Relaxed structures: MgLa2TlN

In MgLa2TlN, a fraction x of the Tl atoms was replaced by Ga. Every composition used one cell of 10 atoms with 2 of these sites, and the atoms and the lattice relaxed.

MgLa2TlN (P4/mmm), relaxed in r2SCAN (our DFT code):
{"group": "P4/mmm", "cell": {"a": 5.162, "c": 4.501}, "sites": [["La", "2e", 0, 0.5, 0.5], ["Mg", "1a", 0, 0, 0], ["N", "1b", 0, 0, 0.5], ["Tl", "1c", 0.5, 0.5, 0]]}

MgLa2TlN (P4/mmm), relaxed in optPBE-vdW (VASP):
{"group": "P4/mmm", "cell": {"a": 5.18, "c": 4.52}, "sites": [["La", "2e", 0, 0.5, 0.5], ["Mg", "1a", 0, 0, 0], ["N", "1b", 0, 0, 0.5], ["Tl", "1c", 0.5, 0.5, 0]]}

MgLa2TlN (P4/mmm), relaxed in r2SCAN+D3(BJ)-ATM+SOC (our DFT code):
{"group": "P4/mmm", "cell": {"a": 5.14, "c": 4.469}, "sites": [["La", "2e", 0, 0.5, 0.5], ["Mg", "1a", 0, 0, 0], ["N", "1b", 0, 0, 0.5], ["Tl", "1c", 0.5, 0.5, 0]]}

MgLa2TlN (P4/mmm), relaxed in HISS (our DFT code):
{"group": "P4/mmm", "cell": {"a": 5.155, "c": 4.488}, "sites": [["La", "2e", 0, 0.5, 0.5], ["Mg", "1a", 0, 0, 0], ["N", "1b", 0, 0, 0.5], ["Tl", "1c", 0.5, 0.5, 0]]}

Mg2La4TlGaN2 (I4/mmm), relaxed in PBEsol (our DFT code):
{"group": "I4/mmm", "cell": {"a": 7.178, "c": 8.784}, "sites": [["Ga", "2a", 0, 0, 0], ["La", "8f", 0.25, 0.25, 0.25], ["Mg", "4c", 0, 0.5, 0], ["N", "4d", 0, 0.5, 0.25], ["Tl", "2b", 0, 0, 0.5]]}

Mg2La4TlGaN2 (I4/mmm), relaxed in optPBE-vdW (VASP):
{"group": "I4/mmm", "cell": {"a": 7.314, "c": 8.839}, "sites": [["Ga", "2a", 0, 0, 0], ["La", "8f", 0.25, 0.25, 0.25], ["Mg", "4c", 0, 0.5, 0], ["N", "4d", 0, 0.5, 0.25], ["Tl", "2b", 0, 0, 0.5]]}

Mg2La4TlGaN2 (I4/mmm), relaxed in r2SCAN+D3(BJ)-ATM+SOC (our DFT code):
{"group": "I4/mmm", "cell": {"a": 7.257, "c": 8.763}, "sites": [["Ga", "2a", 0, 0, 0], ["La", "8f", 0.25, 0.25, 0.25], ["Mg", "4c", 0, 0.5, 0], ["N", "4d", 0, 0.5, 0.25], ["Tl", "2b", 0, 0, 0.5]]}

Mg2La4TlGaN2 (I4/mmm), relaxed in HSE06 (our DFT code):
{"group": "I4/mmm", "cell": {"a": 7.268, "c": 8.826}, "sites": [["Ga", "2a", 0, 0, 0], ["La", "8f", 0.25, 0.25, 0.25], ["Mg", "4c", 0, 0.5, 0], ["N", "4d", 0, 0.5, 0.25], ["Tl", "2b", 0, 0, 0.5]]}

Mg2La4TlGaN2 (I4/mmm), relaxed in HISS (our DFT code):
{"group": "I4/mmm", "cell": {"a": 7.273, "c": 8.805}, "sites": [["Ga", "2a", 0, 0, 0], ["La", "8f", 0.25, 0.25, 0.25], ["Mg", "4c", 0, 0.5, 0], ["N", "4d", 0, 0.5, 0.25], ["Tl", "2b", 0, 0, 0.5]]}

MgLa2GaN (P4/mmm), relaxed in r2SCAN (our DFT code):
{"group": "P4/mmm", "cell": {"a": 5.134, "c": 4.321}, "sites": [["Ga", "1c", 0.5, 0.5, 0], ["La", "2e", 0, 0.5, 0.5], ["Mg", "1a", 0, 0, 0], ["N", "1b", 0, 0, 0.5]]}

MgLa2GaN (P4/mmm), relaxed in optPBE-vdW (VASP):
{"group": "P4/mmm", "cell": {"a": 5.154, "c": 4.326}, "sites": [["Ga", "1c", 0.5, 0.5, 0], ["La", "2e", 0, 0.5, 0.5], ["Mg", "1a", 0, 0, 0], ["N", "1b", 0, 0, 0.5]]}

MgLa2GaN (P4/mmm), relaxed in r2SCAN+D3(BJ)-ATM+SOC (our DFT code):
{"group": "P4/mmm", "cell": {"a": 5.116, "c": 4.3}, "sites": [["Ga", "1c", 0.5, 0.5, 0], ["La", "2e", 0, 0.5, 0.5], ["Mg", "1a", 0, 0, 0], ["N", "1b", 0, 0, 0.5]]}

MgLa2GaN (P4/mmm), relaxed in HISS (our DFT code):
{"group": "P4/mmm", "cell": {"a": 5.129, "c": 4.31}, "sites": [["Ga", "1c", 0.5, 0.5, 0], ["La", "2e", 0, 0.5, 0.5], ["Mg", "1a", 0, 0, 0], ["N", "1b", 0, 0, 0.5]]}
